Relaxed structures: CuGaI4

Sheets with different numbers of (100) layers were taken from layered CuGaI4, stacked as in the bulk. Indices refer to the conventional cell of the ordered crystal (C2/m). On the hexagonal axes of the simpler crystal in which Cu and Ga aren't told apart, (100) is of the type {0001}. Each sheet stands free in vacuum, and its atoms and in-plane lattice relaxed.

A sheet of CuGaI4 (C2/m), 1 layer, unstable to distortion according to a learned potential, relaxed in PBE+D3(BJ) (VASP):
6
Lattice="6.9006 0 0 0 3.9954 0 0 0 16.3603" pbc="T T F"
I 1.13 1.998 6.478
I 4.61 0 6.623
Ga 0 0 8.18
Cu 3.45 1.998 8.18
I 2.29 0 9.737
I 5.771 1.998 9.883

A sheet of CuGaI4 (C2/m), 3 layers, relaxed in PBE+D3(BJ) (VASP):
18
Lattice="6.9201 0 0 0 3.9882 0 0 0 29.696" pbc="T T F"
I 1.215 1.994 6.438
I 4.691 0 6.647
Ga 0.113 0 8.116
Cu 3.654 1.994 8.346
I 2.381 0 9.744
I 5.913 1.994 9.855
I 0.021 0 13.176
I 3.5 1.994 13.275
Cu 2.329 0 14.848
Ga 5.789 1.994 14.848
I 1.158 1.994 16.421
I 4.637 0 16.52
I 5.665 1.994 19.841
I 2.278 0 19.952
Cu 1.004 1.994 21.35
Ga 4.545 0 21.58
I 6.888 0 23.049
I 3.444 1.994 23.258
